Relaxed structures: CoF2

Films of CoF2 with (100) faces were cut to different thicknesses. Each has the bulk's composition, and bare surfaces. The in-plane lattice was held at the bulk's, and all atoms relaxed.

The (100) surface of CoF2 (P42/mnm), 4.6 Å film, spin-polarized, relaxed in PBEsol (Quantum ESPRESSO):
6
Lattice="4.6066 0 0 0 3.1811 0 0 0 17.1163" pbc="T T F"
F 3.116 0 6.473
Co 2.486 1.591 7.384
F 1.309 0 8.12
F 3.612 1.591 8.996
Co 0.182 0 9.732
F 0.812 1.591 10.644

The (100) surface of CoF2 (P42/mnm), 6.9 Å film, spin-polarized, relaxed in PBEsol (Quantum ESPRESSO):
9
Lattice="4.6066 0 0 0 3.1811 0 0 0 19.4203" pbc="T T F"
F 2.924 0 6.412
Co 2.355 1.591 7.365
F 1.28 0 8.215
F 3.651 1.591 8.854
Co 0 0 9.71
F 0.956 1.591 10.566
F 3.326 0 11.205
Co 2.251 1.591 12.056
F 1.683 0 13.008

The (100) surface of CoF2 (P42/mnm), 9.2 Å film, spin-polarized, relaxed in PBEsol (Quantum ESPRESSO):
12
Lattice="4.6066 0 0 0 3.1811 0 0 0 21.7243" pbc="T T F"
F 2.966 0 6.394
Co 2.416 1.591 7.356
F 1.357 0 8.229
F 3.727 1.591 8.83
Co 0.057 0 9.707
F 0.993 1.591 10.586
F 3.297 0 11.138
Co 2.361 1.591 12.018
F 1.424 0 12.894
F 3.66 1.591 13.496
Co 0.112 0 14.368
F 0.663 1.591 15.33

The (100) surface of CoF2 (P42/mnm), 11.5 Å film, spin-polarized, relaxed in PBEsol (Quantum ESPRESSO):
15
Lattice="4.6066 0 0 0 3.1811 0 0 0 24.0283" pbc="T T F"
F 2.902 0 6.388
Co 2.356 1.591 7.353
F 1.304 0 8.233
F 3.675 1.591 8.819
Co 4.604 0 9.704
F 0.926 1.591 10.592
F 3.229 0 11.124
Co 2.303 1.591 12.014
F 1.378 0 12.904
F 3.681 1.591 13.436
Co 0.002 0 14.324
F 0.931 1.591 15.209
F 3.302 0 15.795
Co 2.251 1.591 16.675
F 1.705 0 17.64
